Relaxed structures from a DFT study of interstitial Ta in AlF3 (R-3c)

They can include metastable forms and reference structures, such as a clean host or a free molecule. Learned potentials proposed many of the starting structures, and made any amorphous part.

A periodic cell (Al38F114Ta, charge +4, atomic moments summing to 0.9 μB), relaxed in r2SCAN:
153
Lattice="0 0 -12.4844 7.326 9.8692 4.1615 12.21 -1.4099 -4.1615" pbc="T T T"
F 12.667 0.042 -15.648
Al 12.225 1.402 -14.551
F 13.692 1.088 -13.558
F 6.321 0.332 -13.492
F 11.25 0.316 -13.545
F 8.784 1.114 -13.541
F 11.814 2.812 -13.501
Al 4.859 0.022 -12.495
Al 9.824 0.054 -12.529
Al 12.149 4.217 -12.434
F 10.772 -1.056 -11.455
F 3.427 -0.317 -11.466
F 8.374 -0.215 -11.483
F 10.232 1.439 -11.453
F 12.624 5.657 -11.456
F 18.096 8.176 -11.457
F 5.338 1.386 -11.403
F 3.499 3.062 -11.363
F 8.302 3.119 -11.385
F 13.224 3.218 -11.397
F 5.863 3.885 -11.4
F 10.734 3.911 -11.415
F 15.651 3.926 -11.427
F 15.648 7.392 -11.432
Al 9.755 2.81 -10.373
Al 14.659 2.808 -10.395
Al 12.148 7.067 -10.421
Al 17.129 7.096 -10.424
Al 4.961 2.776 -10.313
F 2.019 0.012 -9.383
F 11.755 -0.032 -9.369
F 13.628 1.759 -9.361
F 6.303 5.999 -9.356
F 11.158 5.991 -9.369
F 8.724 6.779 -9.385
F 11.775 8.47 -9.362
F 16.673 8.476 -9.355
F 6.923 -0.015 -9.322
F 3.935 1.722 -9.308
F 8.781 1.712 -9.325
F 6.379 2.493 -9.305
F 11.196 2.492 -9.342
F 4.465 4.23 -9.34
F 9.307 4.237 -9.348
F 16.14 5.982 -9.329
F 13.567 6.688 -9.299
F 14.268 4.223 -9.209
Al 12.191 1.376 -8.355
Al 9.678 5.695 -8.372
Al 14.7 5.721 -8.41
Al 2.463 1.414 -8.329
Al 7.358 1.429 -8.255
Al 4.925 5.615 -8.271
F 3.457 0.295 -7.302
F 13.205 0.333 -7.307
F 5.902 1.038 -7.266
F 1.017 1.105 -7.312
F 10.777 1.117 -7.253
F 2.87 2.825 -7.28
F 12.629 2.863 -7.311
F 10.732 4.645 -7.304
F 8.306 5.326 -7.273
F 5.296 7.069 -7.286
F 10.157 7.072 -7.302
F 15.074 7.116 -7.286
F 8.278 8.805 -7.31
F 13.212 8.798 -7.261
F 8.34 0.332 -7.241
F 7.788 2.821 -7.227
F 5.897 4.546 -7.249
F 15.567 4.719 -6.97
F 13.374 5.375 -6.905
Al 14.71 8.659 -6.35
Al 0.034 0.027 -6.307
Al 11.994 4.123 -6.308
Al 9.697 8.498 -6.304
Al 4.864 0.004 -6.221
Al 9.756 0.076 -6.175
Al 7.331 4.231 -6.207
F 18.548 7.354 -5.271
F 11.198 8.133 -5.281
F 6.291 -0.345 -5.183
F 11.199 -0.277 -5.195
F 14.185 1.331 -5.236
F 4.408 1.386 -5.207
F 6.318 3.136 -5.184
F 11.177 3.15 -5.154
F 13.649 3.754 -5.238
F 3.874 3.888 -5.192
F 8.775 3.926 -5.168
F 6.879 5.639 -5.171
F 8.781 7.389 -5.204
F 13.688 7.369 -5.224
F 6.326 8.127 -5.209
F 16.076 8.076 -5.233
F 9.302 1.444 -5.14
F 11.944 5.602 -5.121
F 16.565 5.632 -5.117
Ta 14.502 5.539 -4.983
Al 12.195 -1.38 -4.19
Al 4.871 2.759 -4.189
Al 7.335 7.057 -4.179
Al 17.25 7.215 -4.156
Al 14.714 2.502 -4.11
Al 9.703 2.827 -4.08
Al 11.955 7.164 -4.102
F 15.069 4.312 -3.319
F 13.296 5.944 -3.283
F 15.483 6.63 -3.346
F 2.88 -0.033 -3.171
F 5.274 4.199 -3.15
F 7.753 0.04 -3.095
F 5.866 1.737 -3.099
F 10.794 1.788 -3.095
F 3.432 2.472 -3.127
F 8.282 2.536 -3.068
F 13.277 2.516 -3.114
F 10.177 4.248 -3.092
F 8.277 5.961 -3.088
F 5.842 6.72 -3.093
F 10.687 6.695 -3.078
F 12.65 8.412 -3.126
F 7.749 8.461 -3.149
F 17.497 8.522 -3.086
Al 2.438 1.331 -2.146
Al 5.011 5.527 -2.114
Al 7.301 1.43 -2.04
Al 9.679 5.591 -2.01
Al 14.652 5.651 -1.864
F 1.423 0.3 -1.084
F 3.861 1.092 -1.051
F 13.611 4.541 -1.08
F 16.128 5.298 -1.086
F 14.207 7.099 -1.07
F 11.183 8.742 -1.084
F 8.756 9.531 -1.079
F 6.844 2.828 -0.996
F 8.72 4.518 -0.984
F 3.836 4.566 -1.014
F 6.291 5.311 -0.975
F 11.182 5.291 -1.04
F 9.281 7.018 -1.024
F 16.074 8.809 -1.021
Al 9.733 8.44 -0.031
Al 7.317 4.191 0.082
Al 14.65 8.524 0.056
F 5.797 7.427 1.039
F 10.732 7.38 1.026
F 8.266 8.141 0.998
F 7.693 5.654 1.057
F 13.22 8.113 1.062
Al 7.294 7.081 2.082
F 6.837 8.499 3.086

A periodic cell (Al16F48Ta, charge +2, atomic moments summing to 0.8 μB), relaxed in r2SCAN:
65
Lattice="-4.884 -8.4593 0 -9.768 0 0 -4.884 -2.8198 -8.323" pbc="T T T"
Al -9.762 -11.267 -8.317
Al -14.643 -11.192 -8.295
Al -17.017 -7.074 -8.305
Al -12.252 -7.065 -8.308
F -8.774 -7.33 -7.381
F -11.729 -5.62 -7.363
F -8.768 -3.922 -7.37
F -14.092 -9.82 -7.33
F -16.088 -8.228 -7.337
F -13.708 -7.294 -7.325
F -9.381 -9.859 -7.237
F -11.251 -8.113 -7.18
F -6.846 -5.688 -7.168
F -13.61 -3.834 -7.236
F -6.281 -3.19 -7.24
F -11.162 -3.071 -7.155
Al -14.63 -8.45 -6.344
Al -9.704 -8.38 -6.298
Al -12.174 -4.283 -6.289
Al -7.386 -4.211 -6.288
F -8.142 -8.739 -5.407
F -13.269 -5.433 -5.37
F -7.849 -2.677 -5.397
F -15.508 -9.608 -5.265
F -13.185 -8.628 -5.269
F -15.217 -7.116 -5.281
F -10.099 -7.06 -5.188
F -8.342 -5.203 -5.176
F -10.843 -4.598 -5.169
F -10.673 -9.579 -5.069
F -5.872 -4.476 -5.076
F -12.726 -2.807 -5.071
Al -12.459 -9.795 -4.194
Al -16.879 -9.65 -4.192
Al -14.591 -5.911 -4.201
Al -9.761 -5.627 -4.132
Ta -4.855 -2.818 -4.084
F -4.167 -4.536 -3.278
F -6.753 -2.678 -3.325
F -3.799 -1.231 -3.346
F -6.677 -8.306 -3.166
F -13.617 -6.954 -3.184
F -8.969 -1.637 -3.18
F -11.786 -8.575 -3.068
F -8.684 -6.662 -3.136
F -11.196 -6.057 -3.143
F -6.225 -5.933 -3.086
F -9.41 -4.177 -3.135
F -11.286 -2.399 -3.074
Al -12.193 -7.081 -2.065
Al -7.295 -7.01 -2.058
Al -9.798 -2.796 -2.062
Al -4.853 -2.778 -1.581
F -8.349 -8.145 -1.106
F -12.644 -5.592 -1.111
F -8.285 -3.139 -1.104
F -13.204 -8.104 -0.996
F -5.901 -7.365 -0.984
F -10.775 -7.338 -1.003
F -7.764 -5.64 -1.012
F -10.729 -3.896 -1.008
F -10.184 -1.413 -0.988
F -5.843 -4.028 -0.943
F -3.291 -3.014 -0.927
F -5.473 -1.329 -0.921

A periodic cell (Al16F48Ta, charge +5), relaxed in HSE06:
65
Lattice="-4.884 -8.4593 0 -9.768 0 0 -4.884 -2.8198 -8.323" pbc="T T T"
Al -7.376 -7.081 -8.299
Al -19.309 -11.171 -8.136
Al -12.191 -7.133 -8.032
F -14.269 -9.863 -7.391
F -11.674 -5.645 -7.382
F -13.666 -4.075 -7.382
F -11.307 -3.144 -7.375
F -6.285 -3.131 -7.446
F -16.154 -8.14 -7.316
F -8.862 -7.411 -7.346
F -13.737 -7.31 -7.331
F -8.808 -3.914 -7.261
F -11.211 -8.283 -7.237
F -7.027 -5.657 -7.204
F -9.162 -9.892 -7.099
Al -14.758 -8.479 -6.315
Al -12.19 -4.237 -6.325
Al -7.278 -4.151 -6.325
Al -9.733 -8.476 -6.198
F -7.742 -2.687 -5.376
F -15.69 -9.61 -5.282
F -13.278 -8.675 -5.326
F -10.2 -7.029 -5.273
F -13.055 -5.402 -5.299
F -10.711 -4.497 -5.309
F -5.806 -4.531 -5.292
F -12.739 -2.876 -5.31
F -8.316 -8.671 -5.171
F -15.126 -7.042 -5.241
F -10.762 -9.525 -5.116
F -8.156 -5.008 -4.789
Al -17.17 -9.92 -4.359
Al -12.356 -9.729 -4.334
Al -14.478 -5.667 -4.34
Al -9.996 -5.678 -4.276
F -6.856 -8.507 -3.242
F -13.67 -6.728 -3.151
F -11.278 -5.98 -3.18
F -6.262 -5.894 -3.167
F -4.447 -4.228 -3.195
F -9.494 -4.125 -3.15
F -6.692 -3.063 -3.243
F -11.384 -2.508 -3.188
F -8.884 -1.746 -3.201
F -3.961 -1.727 -3.231
F -11.87 -8.557 -3.126
F -8.759 -6.31 -3.05
Ta -7.613 -4.702 -2.681
Al -12.23 -7.081 -2.094
Al -4.733 -2.839 -2.129
Al -10.007 -2.667 -2.148
Al -6.799 -8.368 -1.587
F -6.113 -4.122 -1.251
F -8.345 -3.301 -1.323
F -10.746 -7.474 -1.165
F -10.478 -1.186 -1.224
F -8.366 -8.348 -1.054
F -12.604 -5.649 -1.076
F -5.402 -1.565 -1.122
F -13.206 -8.182 -1.035
F -7.844 -5.606 -1.004
F -10.792 -3.717 -0.996
F -3.448 -3.164 -1.04
F -5.728 -7.255 -0.913
Al -4.983 -0.051 -0.007

A periodic cell (Al16F48Ta, charge +4, net moment 1 μB), relaxed in HSE06:
65
Lattice="-4.884 -8.4593 0 -9.768 0 0 -4.884 -2.8198 -8.323" pbc="T T T"
Al -17.096 -7.124 -8.304
Al -12.194 -6.969 -8.264
Al -14.612 -2.8 -8.26
F -11.197 -8.151 -7.384
F -13.625 -7.475 -7.383
F -16.085 -8.16 -7.297
F -6.848 -5.675 -7.252
F -11.75 -5.589 -7.306
F -8.825 -3.928 -7.316
F -11.27 -3.112 -7.336
F -14.219 -9.934 -7.246
F -9.287 -9.894 -7.25
F -8.761 -7.383 -7.239
F -13.717 -3.957 -7.246
F -6.326 -3.072 -7.196
Al -7.357 -4.231 -6.488
Al -14.675 -8.491 -6.283
Al -9.786 -8.515 -6.277
Al -12.22 -4.165 -6.302
F -15.002 -6.994 -5.262
F -10.752 -4.525 -5.259
F -10.864 -9.599 -5.217
F -15.692 -9.491 -5.196
F -13.25 -8.804 -5.213
F -8.417 -8.787 -5.152
F -10.316 -7.123 -5.237
F -13.089 -5.324 -5.226
F -8.338 -5.265 -5.178
F -12.656 -2.831 -5.219
F -6.031 -4.588 -4.99
F -7.802 -3.044 -4.984
Al -10.061 -5.749 -4.269
Al -7.361 -9.886 -4.214
Al -14.368 -5.758 -4.184
Al -12.258 -9.726 -4.141
Ta -7.445 -4.524 -3.453
F -8.588 -6.447 -3.27
F -9.4 -4.192 -3.159
F -6.417 -2.721 -3.152
F -3.916 -1.798 -3.153
F -6.939 -8.475 -3.123
F -13.581 -6.86 -3.112
F -6.167 -6.067 -3.099
F -11.246 -5.99 -3.074
F -4.449 -4.308 -3.113
F -11.222 -2.455 -3.118
F -8.757 -1.756 -3.087
F -11.704 -8.505 -3.039
Al -7.267 -7.239 -1.987
Al -12.213 -7.101 -1.975
Al -4.754 -2.827 -2.015
Al -9.899 -2.677 -1.974
F -7.668 -5.444 -1.454
F -5.924 -3.88 -1.119
F -8.364 -3.154 -1.087
F -5.317 -1.409 -1.09
F -13.21 -8.194 -1
F -8.387 -8.082 -1.025
F -10.748 -7.332 -1.032
F -5.89 -7.339 -0.955
F -12.689 -5.668 -1.032
F -10.79 -3.889 -1.043
F -3.408 -3.158 -0.976
F -10.31 -1.325 -0.968
Al -9.845 -8.451 -0.005

A periodic cell (Al16F48Ta, charge +3, net moment 2 μB), relaxed in HSE06:
65
Lattice="-4.884 -8.4593 0 -9.768 0 0 -4.884 -2.8198 -8.323" pbc="T T T"
Al -17.072 -7.079 -8.296
Al -12.25 -7.101 -8.265
Al -14.664 -2.85 -8.319
F -14.149 -9.859 -7.286
F -16.091 -8.173 -7.266
F -8.767 -7.427 -7.301
F -13.563 -3.92 -7.305
F -8.814 -3.899 -7.328
F -11.158 -3.132 -7.3
F -11.213 -8.178 -7.196
F -13.669 -7.328 -7.231
F -11.758 -5.718 -7.214
F -6.951 -5.678 -7.226
F -6.264 -3.255 -7.161
F -9.409 -10.021 -6.989
Al -14.626 -8.471 -6.288
Al -12.081 -4.26 -6.348
Al -7.481 -4.268 -6.28
Al -9.74 -8.378 -6.217
F -12.537 -2.7 -5.318
F -15.547 -9.54 -5.184
F -13.183 -8.745 -5.202
F -15.105 -7.08 -5.207
F -8.421 -5.281 -5.192
F -7.728 -2.796 -5.188
F -8.281 -8.766 -5.143
F -10.198 -7.069 -5.141
F -13.425 -4.948 -5.083
F -10.855 -4.59 -5.149
F -6.011 -4.635 -5.131
F -10.705 -9.581 -5.007
Ta -4.758 -2.954 -4.797
Al -12.37 -9.822 -4.088
Al -16.896 -9.707 -4.105
Al -14.723 -5.848 -4.079
Al -9.791 -5.648 -4.086
F -3.863 -1.792 -3.235
F -6.801 -8.381 -3.052
F -13.623 -6.734 -3.111
F -8.733 -6.7 -3.084
F -11.231 -6.002 -3.104
F -9.379 -4.225 -3.089
F -4.552 -4.146 -3.082
F -6.324 -2.558 -3.138
F -11.227 -2.457 -3.092
F -8.829 -1.749 -3.071
F -11.831 -8.504 -3.033
F -6.308 -5.947 -3.002
Al -12.194 -7.039 -2.017
Al -7.351 -7.028 -1.984
Al -9.783 -2.854 -2.013
Al -4.94 -2.813 -1.824
F -8.333 -8.184 -1.06
F -12.668 -5.602 -1.054
F -5.379 -1.345 -1.062
F -13.242 -8.046 -0.957
F -10.758 -7.326 -1.014
F -7.804 -5.662 -0.956
F -10.786 -3.902 -0.997
F -8.317 -3.174 -1.008
F -3.449 -3.117 -1.001
F -10.204 -1.421 -1.001
F -5.927 -7.367 -0.903
F -5.903 -3.944 -0.946
Al -9.754 -8.388 -0.017

A periodic cell (Al16F48Ta, charge +2, net moment 1 μB), relaxed in HSE06:
65
Lattice="-4.884 -8.4593 0 -9.768 0 0 -4.884 -2.8198 -8.323" pbc="T T T"
F -6.762 -5.663 -7.393
F -8.908 -3.993 -7.406
F -6.36 -2.955 -7.4
F -9.329 -9.83 -7.314
F -16.085 -8.126 -7.314
F -11.186 -8.101 -7.334
F -13.659 -7.397 -7.339
F -11.81 -5.612 -7.332
F -11.239 -3.139 -7.321
F -14.227 -9.896 -7.213
F -8.74 -7.345 -7.218
F -13.685 -3.863 -7.208
Al -7.347 -4.187 -6.75
Al -9.803 -8.472 -6.26
Al -14.671 -8.412 -6.264
Al -12.173 -4.228 -6.258
F -10.68 -4.633 -5.254
F -10.898 -9.556 -5.248
F -15.675 -9.427 -5.185
F -8.42 -8.839 -5.186
F -13.246 -8.536 -5.152
F -15.059 -6.942 -5.241
F -12.547 -2.852 -5.18
F -10.384 -7.173 -5.144
F -13.001 -5.389 -5.137
F -8.387 -5.767 -4.997
F -5.485 -4.469 -5.043
F -8.145 -2.499 -4.97
Al -7.334 -9.856 -4.188
Ta -7.322 -4.215 -4.233
Al -12.296 -9.574 -4.128
Al -9.951 -5.819 -4.13
Al -14.387 -5.717 -4.123
F -6.394 -5.907 -3.255
F -9.24 -4.163 -3.26
F -6.377 -2.568 -3.261
F -3.878 -1.833 -3.153
F -11.65 -8.374 -3.05
F -7.006 -8.418 -3.138
F -11.321 -5.873 -3.056
F -11.139 -2.401 -3.132
F -13.653 -6.854 -3.044
F -4.379 -4.337 -2.954
F -8.931 -6.722 -2.924
F -8.712 -1.554 -2.914
Al -7.376 -7.09 -2.033
Al -12.207 -7.027 -1.98
Al -4.818 -2.819 -2.031
Al -9.803 -2.724 -2.024
F -5.828 -7.37 -1.161
F -5.353 -1.336 -1.169
F -7.691 -5.623 -1.082
F -10.811 -3.926 -1.149
F -5.931 -3.821 -1.084
F -8.37 -3.193 -1.083
F -13.134 -8.168 -0.986
F -10.757 -7.255 -0.993
F -12.737 -5.649 -1
F -3.444 -3.108 -0.96
F -8.317 -8.134 -0.949
F -10.236 -1.396 -0.939
Al -14.593 -8.403 -0.019
Al -9.84 -8.41 -0.027
Al -12.215 -4.276 -0.018
Al -7.334 -4.216 -0.005

A periodic cell (Al16F48Ta, charge +1, net moment 2 μB), relaxed in HSE06:
65
Lattice="-4.884 -8.4593 0 -9.768 0 0 -4.884 -2.8198 -8.323" pbc="T T T"
F -6.762 -5.663 -7.43
F -8.874 -3.984 -7.43
F -6.363 -2.994 -7.429
F -9.347 -9.842 -7.313
F -16.082 -8.114 -7.313
F -11.19 -8.102 -7.346
F -13.652 -7.393 -7.346
F -11.808 -5.616 -7.341
F -11.221 -3.149 -7.318
F -14.236 -9.873 -7.22
F -8.752 -7.361 -7.223
F -13.666 -3.871 -7.222
Al -7.334 -4.214 -6.663
Al -9.819 -8.475 -6.256
Al -14.663 -8.389 -6.255
Al -12.167 -4.238 -6.256
F -10.908 -9.557 -5.266
F -15.054 -6.903 -5.268
F -10.684 -4.639 -5.268
F -15.68 -9.403 -5.189
F -8.429 -8.846 -5.191
F -12.536 -2.845 -5.195
F -13.245 -8.512 -5.139
F -10.422 -7.185 -5.14
F -12.981 -5.401 -5.136
F -8.425 -5.849 -4.979
F -5.372 -4.345 -4.978
F -8.201 -2.452 -4.977
Al -7.333 -9.853 -4.195
Ta -7.338 -4.214 -4.208
Al -12.303 -9.614 -4.128
Al -9.94 -5.818 -4.129
Al -14.406 -5.67 -4.128
F -6.354 -5.956 -3.234
F -9.33 -4.193 -3.231
F -6.317 -2.497 -3.232
F -3.853 -1.829 -3.151
F -11.671 -8.381 -3.058
F -7.006 -8.425 -3.145
F -13.655 -6.834 -3.058
F -11.324 -5.889 -3.059
F -11.142 -2.393 -3.147
F -8.949 -6.748 -2.894
F -4.334 -4.348 -2.893
F -8.719 -1.549 -2.894
Al -7.365 -7.078 -2.057
Al -9.797 -2.754 -2.056
Al -4.836 -2.809 -2.057
Al -12.216 -7.034 -1.993
F -5.829 -7.383 -1.163
F -10.829 -3.931 -1.162
F -5.337 -1.325 -1.167
F -7.683 -5.62 -1.088
F -5.937 -3.812 -1.083
F -8.377 -3.205 -1.083
F -13.15 -8.163 -0.988
F -8.305 -8.111 -0.954
F -10.77 -7.276 -0.99
F -12.727 -5.659 -0.99
F -3.468 -3.106 -0.958
F -10.224 -1.421 -0.955
Al -14.611 -8.427 -0.021
Al -9.813 -8.411 -0.022
Al -12.225 -4.263 -0.021
Al -7.332 -4.215 -0.018

A periodic cell (Al16F48Ta, net moment 1 μB), relaxed in HSE06:
65
Lattice="-4.884 -8.4593 0 -9.768 0 0 -4.884 -2.8198 -8.323" pbc="T T T"
Al -9.779 -11.218 -8.31
Al -12.229 -7.018 -8.314
F -6.768 -5.627 -7.527
F -8.978 -4.051 -7.539
F -11.174 -8.131 -7.366
F -11.304 -3.133 -7.375
F -9.335 -9.863 -7.27
F -16.045 -8.104 -7.318
F -13.625 -7.455 -7.309
F -8.725 -7.403 -7.274
F -11.783 -5.636 -7.258
F -6.408 -3.045 -7.321
F -14.262 -9.945 -7.215
F -13.717 -3.875 -7.245
Al -7.493 -4.294 -6.693
Al -9.792 -8.482 -6.256
Al -12.242 -4.198 -6.261
Al -14.641 -8.464 -6.24
F -10.347 -7.121 -5.268
F -10.86 -9.565 -5.231
F -15.693 -9.464 -5.204
F -8.422 -8.839 -5.169
F -13.191 -8.704 -5.187
F -14.885 -7.055 -5.189
F -13.073 -5.34 -5.15
F -10.84 -4.486 -5.241
F -12.642 -2.788 -5.212
F -5.599 -4.568 -5.108
F -7.381 -6.398 -5.046
F -8.145 -2.622 -4.865
Al -9.858 -5.729 -4.317
Ta -7.618 -4.601 -4.269
Al -7.331 -9.847 -4.163
Al -12.258 -9.722 -4.084
Al -14.476 -5.688 -4.136
F -6.36 -2.547 -3.183
F -6.914 -8.469 -3.08
F -11.653 -8.389 -3.09
F -13.603 -6.786 -3.079
F -11.217 -5.907 -3.129
F -11.132 -2.405 -3.138
F -3.863 -1.791 -3.122
F -6.24 -5.96 -3.019
F -4.389 -4.28 -3.016
F -8.898 -6.929 -2.95
F -9.066 -3.906 -2.923
F -8.72 -1.433 -2.856
Al -12.174 -7.015 -2.061
Al -4.887 -2.811 -2.089
Al -7.392 -7.087 -2.047
Al -9.77 -2.647 -1.978
F -10.808 -3.895 -1.153
F -5.405 -1.315 -1.215
F -12.673 -5.632 -1.055
F -7.765 -5.581 -1.092
F -5.96 -3.814 -1.069
F -13.195 -8.085 -0.994
F -10.768 -7.257 -1.014
F -5.902 -7.344 -1.035
F -3.508 -3.148 -1.003
F -10.315 -1.33 -0.957
F -8.315 -8.124 -0.918
F -8.4 -3.01 -0.838
Al -9.868 -8.427 -0.063
Al -12.198 -4.264 -0.048

A periodic cell (Al16F48Ta, charge -1), relaxed in HSE06:
65
Lattice="-4.884 -8.4593 0 -9.768 0 0 -4.884 -2.8198 -8.323" pbc="T T T"
Al -9.794 -2.81 -8.269
Al -4.889 -2.838 -8.279
Al -17.027 -7.131 -8.249
F -11.698 -5.666 -7.39
F -13.624 -4.041 -7.395
F -14.186 -9.897 -7.268
F -16.047 -8.274 -7.335
F -11.216 -8.133 -7.348
F -8.677 -7.546 -7.284
F -13.67 -7.4 -7.329
F -8.74 -3.95 -7.325
F -9.251 -9.969 -7.241
F -11.192 -3.164 -7.153
F -6.304 -3.231 -7.225
F -6.847 -5.74 -7.141
Al -14.647 -8.472 -6.273
Al -12.222 -4.408 -6.306
Al -7.367 -4.268 -6.222
Al -9.104 -8.565 -5.861
F -13.231 -5.586 -5.36
F -11.093 -9.691 -5.301
F -12.914 -3.201 -5.267
F -7.976 -2.873 -5.258
F -15.6 -9.599 -5.201
F -13.301 -8.744 -5.201
F -15.114 -7.078 -5.249
F -10.061 -7.142 -5.213
F -8.357 -5.295 -5.172
F -10.836 -4.716 -5.197
F -5.889 -4.524 -5.165
F -7.625 -7.898 -5.081
Al -14.635 -5.742 -4.202
Ta -4.592 -2.191 -4.244
Al -7.564 -1.443 -4.186
Al -9.768 -5.736 -4.147
Al -7.226 -9.572 -4.048
F -9.867 -8.931 -3.363
F -4.287 -4.344 -3.337
F -6.559 -2.557 -3.259
F -12.108 -8.54 -3.08
F -13.699 -6.761 -3.094
F -8.693 -6.669 -3.063
F -11.203 -6.14 -3.146
F -6.278 -5.97 -3.099
F -9.441 -4.296 -3.102
F -11.205 -2.505 -3.071
F -8.931 -1.786 -3.145
F -6.642 -8.416 -2.871
Al -12.257 -7.103 -2.072
Al -7.294 -7.015 -2.005
Al -9.809 -2.867 -2.048
Al -4.677 -2.704 -1.806
F -12.599 -5.62 -1.098
F -7.784 -5.614 -1.072
F -5.818 -3.902 -1.117
F -8.317 -3.196 -1.076
F -13.266 -8.113 -1.006
F -8.371 -8.111 -1.016
F -10.841 -7.436 -0.995
F -10.741 -3.929 -0.955
F -10.215 -1.427 -1.007
F -5.927 -7.335 -0.881
F -5.418 -1.415 -0.856
F -3.344 -3.125 -0.782
Al -7.258 -4.292 -0.011

A periodic cell (Al16F48Ta, charge -2, net moment 1 μB), relaxed in HSE06:
65
Lattice="-4.884 -8.4593 0 -9.768 0 0 -4.884 -2.8198 -8.323" pbc="T T T"
Al -9.705 -11.178 -8.252
Al -12.176 -6.952 -8.278
Al -9.696 -2.924 -8.311
Al -16.989 -7.062 -8.239
F -14.152 -9.863 -7.32
F -9.334 -9.748 -7.288
F -11.106 -8.015 -7.342
F -13.576 -7.417 -7.25
F -13.534 -3.785 -7.275
F -6.312 -3.134 -7.322
F -16.063 -8.13 -7.206
F -8.675 -7.347 -7.219
F -11.693 -5.615 -7.219
F -6.869 -5.601 -7.245
F -11.094 -3.109 -7.195
F -8.742 -3.87 -7.028
Al -14.661 -8.523 -6.176
Al -9.757 -8.369 -6.22
Al -12.098 -4.194 -6.229
Al -7.251 -4.183 -6.172
F -13.12 -5.361 -5.326
F -15.527 -9.552 -5.192
F -10.981 -9.162 -5.211
F -8.48 -8.893 -5.151
F -15.005 -7.029 -5.162
F -10.068 -6.934 -5.191
F -5.875 -4.714 -5.247
F -10.668 -4.581 -5.179
F -7.703 -2.721 -5.224
F -4.929 -2.625 -5.226
F -13.234 -8.688 -5.143
F -8.224 -5.234 -5.08
F -12.339 -2.911 -5.099
Al -12.304 -9.783 -4.16
Al -14.492 -5.587 -4.196
Al -3.784 -2.028 -4.175
Al -9.681 -5.569 -4.112
F -4.213 -4.209 -3.318
F -6.523 -2.49 -3.189
F -11.801 -8.407 -3.097
F -13.523 -6.664 -3.122
F -8.639 -6.579 -3.083
F -11.095 -5.957 -3.077
F -6.144 -5.829 -3.092
F -9.303 -4.158 -3.069
F -8.841 -1.685 -3.093
F -6.868 -8.326 -2.917
F -11.263 -2.542 -2.736
Al -7.146 -6.82 -2.091
Al -12.133 -7.013 -2.034
Al -9.739 -2.788 -1.994
Ta -3.143 -1.352 -1.855
Al -5.509 -2.075 -1.764
F -7.641 -5.449 -1.089
F -13.255 -7.954 -1.021
F -8.141 -7.815 -0.991
F -10.707 -7.365 -1.021
F -5.797 -7.225 -0.963
F -12.521 -5.613 -0.994
F -5.887 -3.693 -1.005
F -3.257 -3.222 -0.971
F -10.161 -1.32 -0.955
F -6.828 -1.322 -1.016
F -10.614 -3.93 -0.861
F -8.374 -3.124 -0.939

A periodic cell (Al16F48Ta, charge -3), relaxed in HSE06:
65
Lattice="-4.884 -8.4593 0 -9.768 0 0 -4.884 -2.8198 -8.323" pbc="T T T"
Al -9.717 -11.175 -8.258
Al -12.153 -6.926 -8.297
Al -16.971 -7.081 -8.24
F -11.093 -7.994 -7.354
F -14.162 -9.885 -7.309
F -9.348 -9.755 -7.28
F -13.555 -7.435 -7.258
F -13.552 -3.778 -7.265
F -6.307 -3.136 -7.311
F -16.051 -8.151 -7.215
F -8.663 -7.349 -7.219
F -11.713 -5.594 -7.208
F -6.841 -5.623 -7.224
F -11.096 -3.118 -7.208
F -8.751 -3.892 -7.006
Al -14.65 -8.55 -6.191
Al -9.754 -8.354 -6.226
Al -12.109 -4.162 -6.209
Al -7.255 -4.194 -6.177
F -13.127 -5.356 -5.322
F -15.53 -9.561 -5.193
F -11.002 -9.136 -5.247
F -8.454 -8.865 -5.201
F -14.997 -7.034 -5.2
F -10.08 -6.911 -5.205
F -5.867 -4.705 -5.25
F -10.679 -4.558 -5.156
F -7.7 -2.719 -5.24
F -4.942 -2.604 -5.164
F -13.24 -8.704 -5.144
F -8.223 -5.239 -5.069
F -12.394 -2.884 -5.094
Al -12.288 -9.793 -4.16
Al -14.505 -5.618 -4.196
Al -9.688 -5.566 -4.103
Al -3.828 -1.923 -4.087
F -4.227 -4.303 -3.269
F -6.567 -2.523 -3.184
F -11.825 -8.402 -3.115
F -13.543 -6.721 -3.131
F -8.655 -6.564 -3.07
F -11.117 -5.953 -3.085
F -6.177 -5.855 -3.127
F -9.284 -4.159 -3.063
F -8.838 -1.679 -3.093
F -6.827 -8.308 -2.926
F -11.225 -2.561 -2.768
Al -7.16 -6.834 -2.09
Al -12.141 -7.025 -2.036
Al -9.735 -2.786 -1.996
Al -5.445 -2.013 -1.836
Ta -3.125 -1.372 -1.824
F -7.627 -5.423 -1.11
F -6.816 -1.328 -1.052
F -13.254 -7.969 -1.01
F -10.736 -7.33 -0.998
F -5.775 -7.203 -0.967
F -12.536 -5.638 -0.987
F -5.9 -3.663 -1.007
F -8.099 -7.759 -0.929
F -10.588 -3.955 -0.86
F -3.217 -3.272 -0.949
F -8.386 -3.106 -0.923
F -10.162 -1.323 -0.949
Al -4.808 -0.14 -0.051
